Relaxed structures: ScZnAlO4

Films of ScZnAlO4 with (11-20) faces were cut to different thicknesses. Each has the bulk's composition, and bare surfaces. Indices refer to the conventional cell of the ordered crystal (R3m). The in-plane lattice was held at the bulk's, and all atoms relaxed.

The (11-20) surface of ScZnAlO4 (R3m), 4.8 Å film, relaxed in LDA (VASP):
21
Lattice="8.5464 0.0001 0 -1.1898 5.3934 0 0 0 16.1887" pbc="T T F"
O 0.917 1.126 6.44
O 4.373 1.886 6.419
O 6.762 4.086 6.53
Al 2.598 1.717 6.642
Sc -0.191 2.839 6.592
O 2.058 3.396 6.573
Zn 4.988 3.629 6.673
Sc 0.024 0.027 8.094
O 2.895 0.69 8.094
Zn 5.332 1.199 8.094
O 7.329 1.704 8.094
O 0.274 3.992 8.094
Al 2.136 4.338 8.094
O 4.017 4.625 8.094
Al 2.598 1.717 9.546
Zn 4.988 3.629 9.516
Sc -0.191 2.839 9.596
O 2.058 3.396 9.616
O 0.917 1.126 9.748
O 6.762 4.086 9.658
O 4.373 1.886 9.77

The (11-20) surface of ScZnAlO4 (R3m), 6.4 Å film, relaxed in LDA (VASP):
28
Lattice="8.5464 0.0001 0 -1.1898 5.3934 0 0 0 17.7831" pbc="T T F"
O 4.339 1.917 6.339
O 0.961 1.072 6.452
O 6.808 4.03 6.519
O 1.983 3.362 6.632
Al 2.607 1.709 6.682
Zn 5.013 3.623 6.711
Sc -0.144 2.829 6.755
Sc 8.536 0.019 7.924
Zn 5.329 1.193 7.93
O 7.238 1.648 8.004
O 4.028 4.626 8.031
Al 2.123 4.333 8.091
O 3.005 0.716 8.155
O 0.265 3.98 8.322
O 0.86 1.283 9.461
O 2.41 3.413 9.628
Al 2.718 1.636 9.692
O 4.623 1.929 9.752
O 6.643 4.345 9.779
Sc 7.941 2.715 9.859
Zn 4.734 3.89 9.853
Sc 0.451 0.132 11.028
Zn 5.608 0.927 11.072
Al 2.012 4.406 11.101
O 2.578 0.665 11.152
O 7.403 1.333 11.264
O 0.366 3.769 11.331
O 3.744 4.614 11.444

The (11-20) surface of ScZnAlO4 (R3m), 8.0 Å film, relaxed in LDA (VASP):
35
Lattice="8.5464 0.0001 0 -1.1898 5.3934 0 0 0 19.3774" pbc="T T F"
O 0.972 1.07 6.418
O 4.348 1.916 6.389
O 1.986 3.357 6.624
O 6.831 4.053 6.563
Al 2.613 1.704 6.678
Sc -0.13 2.818 6.676
Zn 5.039 3.636 6.704
Sc 0.112 0.03 8.013
Zn 5.358 1.193 7.956
O 7.287 1.618 7.961
O 3.972 4.646 7.96
Al 2.115 4.307 8.111
O 2.89 0.679 8.164
O 0.286 3.883 8.304
O 0.839 1.249 9.689
Al 2.68 1.601 9.689
O 4.64 1.921 9.689
Sc 7.836 2.694 9.689
O 2.469 3.422 9.689
Zn 4.711 3.909 9.689
O 6.577 4.377 9.689
O 0.286 3.883 11.073
O 2.89 0.679 11.213
Al 2.115 4.307 11.267
Sc 0.112 0.03 11.364
Zn 5.358 1.193 11.421
O 7.287 1.618 11.417
O 3.972 4.646 11.418
Al 2.613 1.704 12.7
Sc -0.13 2.818 12.702
Zn 5.039 3.636 12.673
O 1.986 3.357 12.753
O 6.831 4.053 12.814
O 0.972 1.07 12.96
O 4.348 1.916 12.988
